Relaxed structures: Zn2MnPN4

In Zn2MnPN4, every Zn atom was replaced by Mg, Cd or Hg. Each began in the structure of Zn2MnPN4, and the atoms and the lattice relaxed within its symmetry.

Zn2MnPN4 (Amm2), spin-polarized, relaxed in r2SCAN:
{"group": "Amm2", "cell": {"a": 6.327, "b": 6.327, "c": 8.536}, "sites": [["Mn", "2a", 0, 0, 0.0005], ["Mn", "2b", 0.5, 0, 0.4999], ["N", "4c", 0.2179, 0, 0.3932], ["N", "4c", 0.2819, 0, 0.8938], ["N", "4d", 0, 0.2178, 0.6063], ["N", "4e", 0.5, 0.2181, 0.1065], ["P", "2a", 0, 0, 0.4997], ["P", "2b", 0.5, 0, 0.0002], ["Zn", "8f", 0.2499, 0.2498, 0.75]]}

Zn2MnPN4 (Amm2), spin-polarized, relaxed in HSE06:
{"group": "Amm2", "cell": {"a": 6.33, "b": 6.331, "c": 8.562}, "sites": [["Mn", "2a", 0, 0, 0.0005], ["Mn", "2b", 0.5, 0, 0.4998], ["N", "4c", 0.2177, 0, 0.3941], ["N", "4c", 0.282, 0, 0.8948], ["N", "4d", 0, 0.2176, 0.6054], ["N", "4e", 0.5, 0.218, 0.1057], ["P", "2a", 0, 0, 0.4996], ["P", "2b", 0.5, 0, 0.0003], ["Zn", "8f", 0.2499, 0.2497, 0.75]]}

Zn2MnPN4 (Amm2), spin-polarized, relaxed in HISS:
{"group": "Amm2", "cell": {"a": 6.303, "b": 6.304, "c": 8.509}, "sites": [["Mn", "2a", 0, 0, 0.0007], ["Mn", "2b", 0.5, 0, 0.4996], ["N", "4c", 0.2172, 0, 0.3938], ["N", "4c", 0.2823, 0, 0.8948], ["N", "4d", 0, 0.2171, 0.6054], ["N", "4e", 0.5, 0.2177, 0.1058], ["P", "2a", 0, 0, 0.4995], ["P", "2b", 0.5, 0, 0.0004], ["Zn", "8f", 0.2499, 0.2496, 0.75]]}

Mg2MnPN4 (Fmm2), spin-polarized, relaxed in r2SCAN:
{"group": "Fmm2", "cell": {"a": 6.355, "b": 6.356, "c": 8.795}, "sites": [["Mg", "8b", 0.25, 0.25, 0.25], ["Mn", "4a", 0, 0, 0], ["N", "8c", 0, 0.2174, 0.3961], ["N", "8d", 0.2175, 0, 0.6039], ["P", "4a", 0, 0, 0.5]]}

Mg2MnPN4 (Fmm2), spin-polarized, relaxed in HSE06:
{"group": "Fmm2", "cell": {"a": 6.356, "b": 6.356, "c": 8.782}, "sites": [["Mg", "8b", 0.25, 0.25, 0.25], ["Mn", "4a", 0, 0, 0], ["N", "8c", 0, 0.2171, 0.3963], ["N", "8d", 0.2171, 0, 0.6037], ["P", "4a", 0, 0, 0.5]]}

Mg2MnPN4 (started in Fmm2), spin-polarized, relaxed in HISS:
{"group": "I-42m", "cell": {"a": 4.477, "c": 8.752}, "sites": [["Mg", "4d", 0, 0.5, 0.25], ["Mn", "2a", 0, 0, 0], ["N", "8i", 0.2166, 0.2166, 0.6035], ["P", "2b", 0, 0, 0.5]]}

Cd2MnPN4 (Fmm2), spin-polarized, relaxed in r2SCAN:
{"group": "Fmm2", "cell": {"a": 6.443, "b": 6.444, "c": 9.616}, "sites": [["Cd", "8b", 0.25, 0.25, 0.25], ["Mn", "4a", 0, 0, 0.9998], ["N", "8c", 0, 0.2179, 0.4085], ["N", "8d", 0.218, 0, 0.5915], ["P", "4a", 0, 0, 0.5001]]}

Cd2MnPN4 (Fmm2), spin-polarized, relaxed in HSE06:
{"group": "Fmm2", "cell": {"a": 6.443, "b": 6.444, "c": 9.581}, "sites": [["Cd", "8b", 0.25, 0.25, 0.25], ["Mn", "4a", 0, 0, 0.9999], ["N", "8c", 0, 0.2176, 0.4082], ["N", "8d", 0.2176, 0, 0.5918], ["P", "4a", 0, 0, 0.5]]}

Cd2MnPN4 (started in Fmm2), spin-polarized, relaxed in HISS:
{"group": "Amm2", "cell": {"a": 6.414, "b": 6.414, "c": 9.527}, "sites": [["Cd", "8f", 0.25, 0.25, 0.75], ["Mn", "2a", 0, 0, 0.0001], ["Mn", "2b", 0.5, 0, 0.5001], ["N", "4c", 0.217, 0, 0.408], ["N", "4c", 0.2831, 0, 0.9079], ["N", "4d", 0, 0.2169, 0.5921], ["N", "4e", 0.5, 0.217, 0.092], ["P", "2a", 0, 0, 0.5], ["P", "2b", 0.5, 0, 0.9999]]}

Hg2MnPN4 (Fmm2), spin-polarized, relaxed in r2SCAN:
{"group": "Fmm2", "cell": {"a": 6.447, "b": 6.449, "c": 9.931}, "sites": [["Hg", "8b", 0.25, 0.25, 0.25], ["Mn", "4a", 0, 0, 0.9997], ["N", "8c", 0, 0.2189, 0.4131], ["N", "8d", 0.2191, 0, 0.587], ["P", "4a", 0, 0, 0.5001]]}

Hg2MnPN4 (started in Fmm2), spin-polarized, relaxed in HSE06:
{"group": "Amm2", "cell": {"a": 6.451, "b": 6.451, "c": 9.83}, "sites": [["Hg", "8f", 0.25, 0.25, 0.75], ["Mn", "2a", 0, 0, 0.0001], ["Mn", "2b", 0.5, 0, 0.5001], ["N", "4c", 0.2184, 0, 0.412], ["N", "4c", 0.2816, 0, 0.9121], ["N", "4d", 0, 0.2185, 0.5878], ["N", "4e", 0.5, 0.2184, 0.088], ["P", "2a", 0, 0, 0.4999], ["P", "2b", 0.5, 0, 0.0001]]}

Hg2MnPN4 (started in Fmm2), spin-polarized, relaxed in HISS:
{"group": "Amm2", "cell": {"a": 6.421, "b": 6.418, "c": 9.759}, "sites": [["Hg", "8f", 0.25, 0.2499, 0.75], ["Mn", "2a", 0, 0, 0.9999], ["Mn", "2b", 0.5, 0, 0.4999], ["N", "4c", 0.2177, 0, 0.4114], ["N", "4c", 0.2823, 0, 0.9117], ["N", "4d", 0, 0.2179, 0.5884], ["N", "4e", 0.5, 0.2178, 0.0886], ["P", "2a", 0, 0, 0.4999], ["P", "2b", 0.5, 0, 0.0002]]}

Cd2MnPN4 (Amm2), held on the lattice of Zn2MnPN4, spin-polarized, relaxed in PBEsol:
{"group": "Amm2", "cell": {"a": 6.295, "b": 6.294, "c": 8.502}, "sites": [["Cd", "8f", 0.25, 0.25, 0.75], ["Mn", "2a", 0, 0, 0.0002], ["Mn", "2b", 0.5, 0, 0.5002], ["N", "4c", 0.2251, 0, 0.4097], ["N", "4c", 0.2749, 0, 0.9097], ["N", "4d", 0, 0.2252, 0.5902], ["N", "4e", 0.5, 0.2252, 0.0902], ["P", "2a", 0, 0, 0.4999], ["P", "2b", 0.5, 0, 0]]}

Cd2MnPN4 (Amm2), held on the lattice of Zn2MnPN4, spin-polarized, relaxed in r2SCAN:
{"group": "Amm2", "cell": {"a": 6.327, "b": 6.325, "c": 8.536}, "sites": [["Cd", "8f", 0.2503, 0.2496, 0.25], ["Mn", "2a", 0, 0, 0.0004], ["Mn", "2b", 0.5, 0, 0.5002], ["N", "4c", 0.2225, 0, 0.4095], ["N", "4c", 0.2771, 0, 0.909], ["N", "4d", 0, 0.2226, 0.591], ["N", "4e", 0.5, 0.2225, 0.0903], ["P", "2a", 0, 0, 0.5003], ["P", "2b", 0.5, 0, 0.9994]]}

Cd2MnPN4 (Amm2), held on the lattice of Zn2MnPN4, spin-polarized, relaxed in HISS:
{"group": "Amm2", "cell": {"a": 6.302, "b": 6.303, "c": 8.511}, "sites": [["Cd", "8f", 0.25, 0.2499, 0.25], ["Mn", "2a", 0, 0, 0.0004], ["Mn", "2b", 0.5, 0, 0.5005], ["N", "4c", 0.2216, 0, 0.4085], ["N", "4c", 0.2784, 0, 0.9084], ["N", "4d", 0, 0.2213, 0.5914], ["N", "4e", 0.5, 0.2212, 0.0914], ["P", "2a", 0, 0, 0.4999], ["P", "2b", 0.5, 0, 0.9998]]}
